In3ScAl2Sb6 (Pmm2)

This crystal was modelled from In3GaAl2Sb6 (Pmm2; itself made from AlSb by substitution) by replacing Ga by Sc.

Method
Structure relaxed by PBEsol in a DFT program. Relaxed separately: the hybrid HSE06 and the machine-learned potential SevenNet-0.

Computing times, on virtual CPUs of a shared Intel Xeon server
Method | k-points | One run
PBEsol | 7×2×5 | 2.5 min on 1 CPU
r2SCAN | 7×2×5 | 2.4 min on 1 CPU
HSE06 | 7×2×5 | 88 s on 6 CPUs
HISS | 7×2×5 | 90 s on 6 CPUs
SevenNet-0 | n/a | under 1 s on 1 CPU
One run is the wall time to compute the 12-atom cell from scratch, at fixed geometry with those k-points, plus any analysis of its bands, orbitals and charges, which differs between methods.

Spin-orbit coupling is left out of the properties listed below, though the crystal holds Sb.

Structure
data_In3ScAl2Sb6
_symmetry_space_group_name_H-M 'Pmm2'
_symmetry_Int_Tables_number 25
_cell_length_a 4.505
_cell_length_b 13.748
_cell_length_c 6.342
_cell_angle_alpha 90
_cell_angle_beta 90
_cell_angle_gamma 90
loop_
_atom_site_label
_atom_site_fract_x
_atom_site_fract_y
_atom_site_fract_z
Al1 0.5 0.1611 0.5043
Sc1 0.5 0.5 0.5005
In1 0 0.3257 0.9996
In2 0 0 0.0041
Sb1 0.5 0.3231 0.7335
Sb2 0 0.1637 0.2719
Sb3 0.5 0 0.7391
Sb4 0 0.5 0.2377

Properties
Band gap (eV): PBEsol gives 0.47, HSE06 gives 1.11
Formation energy (eV/atom): PBEsol gives −0.124, HSE06 gives −0.296, SevenNet-0 gives −0.185
Volume per atom (Å³): PBEsol gives 32.74, HSE06 gives 33.20, SevenNet-0 gives 34.35
Bulk modulus (GPa): SevenNet-0 gives 42
Harmonic-mean electron mass (m_e): HSE06 gives 0.347
Harmonic-mean hole mass (m_e): HSE06 gives 0.26

In PBEsol the gap is indirect; the valence edge is mainly Sb p; the conduction edge is mainly Sc d and In s.

Stability
At 0 K, PBEsol finds no imaginary vibration at the zone centre.